Relaxed structures: ZnAuSb

In ZnAuSb, every Au atom was replaced by Ag or Hg. Each began in the structure of ZnAuSb, and the atoms and the lattice relaxed within its symmetry.

ZnAuSb (P63mc), relaxed in PBEsol (VASP):
{"group": "P6_3mc", "cell": {"a": 4.312, "c": 7.946}, "sites": [["Au", "2b", "1/3", "2/3", 0.1115], ["Sb", "2b", "1/3", "2/3", 0.7671], ["Zn", "2a", 0, 0, 0.0051]]}

ZnHgSb (P63mc), held on the lattice of ZnAuSb, relaxed in PBEsol (VASP):
{"group": "P6_3mc", "cell": {"a": 4.311, "c": 7.949}, "sites": [["Hg", "2b", "1/3", "2/3", 0.1319], ["Sb", "2b", "1/3", "2/3", 0.7848], ["Zn", "2a", 0, 0, 0.467]]}
